Orthorhombic Sc6Li2CdGa3 from first principles

Sc6Li2CdGa3 was built from Sc2ZnGa (Fm-3m) by replacing Zn by Cd, then replacing 66.7% of the Cd by Li in an ordered pattern.

r2SCAN: meta-GGA DFT, gave the structure
HSE06: hybrid DFT, relaxed for itself
PBEsol: plane-wave DFT, relaxed for itself
PET-OMAD-S: machine-learned potential, relaxed for itself

Computing times, on virtual CPUs of a shared AMD EPYC server
Method | k-points | One run
r2SCAN | 7×7×7 | 3.1 min on 2 CPUs
PBEsol | 7×7×7 | 1.8 min on 1 CPU
r2SCAN+rVV10 | 7×7×7 | 4.3 min on 8 CPUs
HSE06 | 7×7×7 | 5.2 min on 16 CPUs
PET-OMAD-S | n/a | under 1 s on 1 CPU
One run is the wall time to compute the 12-atom cell from scratch, at fixed geometry with those k-points, plus any analysis of its bands, orbitals and charges, which differs between methods.

HSE06 tends to make a metal's bands too wide and its moments too large, so a GGA is often nearer to measurement. The density of states is a broadened average over interpolated bands, and can be 20% or more from the value at the Fermi level itself.

The crystal is orthorhombic, Immm (No. 71), with a = 4.788 Å, b = 6.785 Å, c = 14.401 Å. Its sites are Sc 8l (0, 0.251, 0.3327), 4g (0, 0.246, 0); Li 4i (0, 0, 0.1686); Cd 2c (0, 0, 1/2); Ga 4j (0, 1/2, 0.1720), 2b (1/2, 0, 0).

Property | r2SCAN | HSE06 | PBEsol | PET-OMAD-S
Formation energy (eV/atom) | −0.435 | −0.432 | −0.409 | −0.405
Volume per atom (Å³) | 19.50 | 19.57 | 18.95 | 18.90
Bulk modulus (GPa) | n/a | n/a | 71 | 65
Density of states within 0.4 eV of E_F (states/eV per atom) | 0.70 | 0.54 | 0.78 | n/a
Shear modulus (GPa) | n/a | n/a | 44 | 38
Debye temperature from elasticity (K) | n/a | n/a | 391 | 361

It has no band gap in r2SCAN, and the states at the Fermi level are mainly Sc d. It has none in HSE06 either.

At 0 K, r2SCAN finds no imaginary vibration at the zone centre. Its r2SCAN energy of mixing from Sc2CdGa and Sc2LiGa in the Fm-3m structure is −8 meV/atom.